Crystal record: BaPt3Cu2 (P6/mmm)

The starting structure is a calculated one from the Alexandria database (agm002334715).

Our DFT code relaxed the cell in r2SCAN, with our DFT code's soft PAW datasets, plane waves to 500 eV, Gaussian smearing of 0.1 eV. A copy was also relaxed with the hybrid HSE06 (our DFT code).

Computing times, on virtual CPUs of a shared AMD EPYC server
Method | k-points | One run
r2SCAN (our DFT code) | 8×8×9 | 53 s on 1 CPU
LAK (VASP) | 8×8×9 | not given
TM (VASP) | 8×8×9 | not given
HSE06 (our DFT code) | 7×7×7 | 42 s on 6 CPUs
HSE12s+SOC (our DFT code) | 7×7×7 | 2.3 min on 16 CPUs
One run is the wall time to compute the 6-atom cell from scratch, at fixed geometry with those k-points, plus any analysis of its bands, orbitals and charges, which differs between methods.

The plasma energy is the unscreened one, from the bands' slopes on the Fermi surface, which was sampled on a fine grid of its own, and not on the k-mesh. It is not the plasmon's energy, which is shifted by transitions between bands. Among metals that have been measured, Drude fits to optical data mostly come within 10% of such values for simple and noble metals. They are up to about 40% lower for transition metals and their compounds, and lower still for strongly correlated ones. The mean over directions is a root mean square. Spin-orbit coupling can matter with Pt: in tests on metals with 5d elements, it lowered the plasma energy by 5% typically and 17% at most. The resistivity is only the part that phonons cause in a perfect, ordered crystal, by the Boltzmann equation with harmonic phonons and no thermal expansion. In tests, half of 74 compounds measured 1.1 to 2 times r2SCAN's value, or 1.2 to 2.1 times PBEsol's, in part from their defects. A quarter measured more, carbides often several times as much, and a few about a third less than was computed. Spin-orbit coupling is left out, and can matter with Pt: in tests with Ta, W, Re, Ir and Pt, leaving it out put the resistivity 4 to 36% low. The mean over directions is the inverse of the mean conductivity, and is near a polycrystal's value. HSE06 tends to make a metal's bands too wide and its moments too large, so a GGA is often nearer to measurement.

data_BaPt3Cu2
_symmetry_space_group_name_H-M 'P6/mmm'
_symmetry_Int_Tables_number 191
_cell_length_a 5.517
_cell_length_b 5.517
_cell_length_c 4.105
_cell_angle_alpha 90
_cell_angle_beta 90
_cell_angle_gamma 120
loop_
_atom_site_label
_atom_site_fract_x
_atom_site_fract_y
_atom_site_fract_z
Cu1 0.3333 0.6667 0
Ba1 0 0 0
Pt1 0 0.5 0.5

Property | Method and value
Formation energy (eV/atom) | r2SCAN gives −0.565, HSE06 gives −0.587
Volume per atom (Å³) | r2SCAN gives 18.03, HSE06 gives 18.16
Resistivity from phonons at 300 K (mean over directions), in μΩ cm | r2SCAN gives 19.0
Drude plasma energy (mean over directions), in eV | r2SCAN gives 3.61

It has no band gap in r2SCAN, and the states at the Fermi level are mainly Pt d and Cu d. It has none in HSE06 or HSE12s+SOC either.

At 0 K, r2SCAN finds no imaginary vibration in a supercell of 72 atoms.